Magnetic moments of Gd2Ni8P (Amm2)

The starting structure is that of Ce2Pt8P (Amm2), with Ce replaced by Gd, and Pt replaced by Ni.

VASP relaxed the atoms and the lattice in PBE+U, with PBE PAW potentials (P, Ni_pv, Gd), a 520 eV cutoff, Gaussian smearing of 0.1 eV, U = 6 eV on Gd f and 7×6×6 k-points along the computed cell's own vectors. The spins are collinear and spin–orbit coupling is left out, so no moment has an orbital part. An atom's moment is the part within a sphere round it, so the atoms' moments needn't add up to the cell's. In a test, a search of spin orders like the one below ended with antiparallel spins for three in four known antiferromagnets, and with parallel ones for seven in eight ferromagnets.

Computing times, on virtual CPUs of a shared Intel Xeon server
Method | k-points | Work | Runs | Total CPU time
PBE+U (VASP) | 7×6×6 | 1 cell of 11 atoms, relaxed | 7 | 37 h
A total includes any relaxation, mostly from another method's geometry, and further runs for band edges, spin states, other properties or references, whose cells and meshes can differ.

The PBE+U formation energy is against the pure elements, each relaxed by the same method, and has no fitted corrections. In a test on known compounds, such values lay typically 0.05 eV per atom from measured enthalpies, and over 0.18 in one case of ten. It doesn't show whether the crystal is stable against other compounds.

The crystal is orthorhombic, Amm2 (No. 38), with a = 3.905 Å, b = 16.223 Å, c = 4.869 Å. These and the sites are of the conventional cell, and the computed one has 11 atoms.

Element | Site | Position | Spin moment in PBE+U (μB)
P | 2a | 0, 0, 0.7766 | −0.01
Ni | 4d | 0, 0.1165, 0.0069 | −0.09
Ni | 4d | 0, 0.2490, 0.2612 | −0.18
Ni | 4e | 1/2, 0.2071, 0.0093 | −0.17
Ni | 2b | 1/2, 0, 0.0072 | −0.04
Ni | 2a | 0, 0, 0.3303 | −0.03
Gd | 4e | 1/2, 0.3798, 0.0089 | 6.91

Net spin moment of the 11-atom cell: PBE+U gives 13.56 μB
Formation energy: PBE+U gives −0.497 eV/atom
Volume: PBE+U gives 14.02 Å³ per atom

In PBE+U the state given has antiparallel spins that don't cancel, and no gap or one of under 0.1 eV. Its spins started with sizes of 1.5 μB on Ni and 7 μB on Gd. The crystal was first relaxed from a start with the spin of Gd opposed to those of the 3d metals, and two other patterns of signs were then tried at that geometry. The first state is the one given. The nearest other had antiparallel spins that cancel, and lay 3 meV per atom of Gd above it. So small a difference leaves the true order open. The relaxation kept the symmetry of the atoms and their starting spins. Any distortions of under 0.02 Å were then averaged out.